Relaxed structures: RhIn

In RhIn, one In atom in 16 was replaced by Mn, Cu or Ag. All runs used one cell of 32 atoms, in which the atoms and the lattice relaxed.

RhIn (Pm-3m), relaxed in HISS:
{"group": "Pm-3m", "cell": {"a": 3.183}, "sites": [["In", "1b", 0.5, 0.5, 0.5], ["Rh", "1a", 0, 0, 0]]}

Mn substituting for In in RhIn (Pm-3m), 1 in 16, spin-polarized, relaxed in r2SCAN:
{"group": "Fm-3m", "cell": {"a": 12.78}, "sites": [["In", "4b", 0, 0, 0.5], ["In", "8c", 0.25, 0.25, 0.25], ["In", "24d", 0, 0.25, 0.25], ["In", "24e", 0, 0, 0.2466], ["Mn", "4a", 0, 0, 0], ["Rh", "32f", 0.1246, 0.1246, 0.3754], ["Rh", "32f", 0.1248, 0.1248, 0.1248]]}

Mn substituting for In in RhIn (Pm-3m), 1 in 16, spin-polarized, relaxed in PBEsol:
{"group": "Fm-3m", "cell": {"a": 12.714}, "sites": [["In", "4b", 0, 0, 0.5], ["In", "8c", 0.25, 0.25, 0.25], ["In", "24d", 0, 0.25, 0.25], ["In", "24e", 0, 0, 0.2466], ["Mn", "4a", 0, 0, 0], ["Rh", "32f", 0.1243, 0.1243, 0.1243], ["Rh", "32f", 0.1247, 0.1247, 0.3753]]}

Cu substituting for In in RhIn (Pm-3m), 1 in 16, relaxed in r2SCAN:
{"group": "Fm-3m", "cell": {"a": 12.756}, "sites": [["Cu", "4a", 0, 0, 0], ["In", "4b", 0, 0, 0.5], ["In", "8c", 0.25, 0.25, 0.25], ["In", "24d", 0, 0.25, 0.25], ["In", "24e", 0, 0, 0.2453], ["Rh", "32f", 0.1244, 0.1244, 0.3756], ["Rh", "32f", 0.1246, 0.1246, 0.1246]]}

Cu substituting for In in RhIn (Pm-3m), 1 in 16, relaxed in PBEsol:
{"group": "Fm-3m", "cell": {"a": 12.695}, "sites": [["Cu", "4a", 0, 0, 0], ["In", "4b", 0, 0, 0.5], ["In", "8c", 0.25, 0.25, 0.25], ["In", "24d", 0, 0.25, 0.25], ["In", "24e", 0, 0, 0.2455], ["Rh", "32f", 0.1244, 0.1244, 0.1244], ["Rh", "32f", 0.1245, 0.1245, 0.3755]]}

Ag substituting for In in RhIn (Pm-3m), 1 in 16, relaxed in r2SCAN:
{"group": "Fm-3m", "cell": {"a": 12.797}, "sites": [["Ag", "4a", 0, 0, 0], ["In", "4b", 0, 0, 0.5], ["In", "8c", 0.25, 0.25, 0.25], ["In", "24d", 0, 0.25, 0.25], ["In", "24e", 0, 0, 0.2453], ["Rh", "32f", 0.1241, 0.1241, 0.3759], ["Rh", "32f", 0.1273, 0.1273, 0.1273]]}

Ag substituting for In in RhIn (Pm-3m), 1 in 16, relaxed in PBEsol:
{"group": "Fm-3m", "cell": {"a": 12.734}, "sites": [["Ag", "4a", 0, 0, 0], ["In", "4b", 0, 0, 0.5], ["In", "8c", 0.25, 0.25, 0.25], ["In", "24d", 0, 0.25, 0.25], ["In", "24e", 0, 0, 0.2453], ["Rh", "32f", 0.1241, 0.1241, 0.3759], ["Rh", "32f", 0.1271, 0.1271, 0.1271]]}

Ag substituting for In in RhIn (Pm-3m), 1 in 16, relaxed in HISS:
{"group": "Fm-3m", "cell": {"a": 12.718}, "sites": [["Ag", "4a", 0, 0, 0], ["In", "4b", 0, 0, 0.5], ["In", "8c", 0.25, 0.25, 0.25], ["In", "24d", 0, 0.25, 0.25], ["In", "24e", 0, 0, 0.2449], ["Rh", "32f", 0.124, 0.124, 0.376], ["Rh", "32f", 0.1278, 0.1278, 0.1278]]}

Ag substituting for In in RhIn (Pm-3m), 1 in 16, relaxed in HSE06:
{"group": "Fm-3m", "cell": {"a": 12.774}, "sites": [["Ag", "4a", 0, 0, 0], ["In", "4b", 0, 0, 0.5], ["In", "8c", 0.25, 0.25, 0.25], ["In", "24d", 0, 0.25, 0.25], ["In", "24e", 0, 0, 0.2449], ["Rh", "32f", 0.124, 0.124, 0.376], ["Rh", "32f", 0.1277, 0.1277, 0.1277]]}
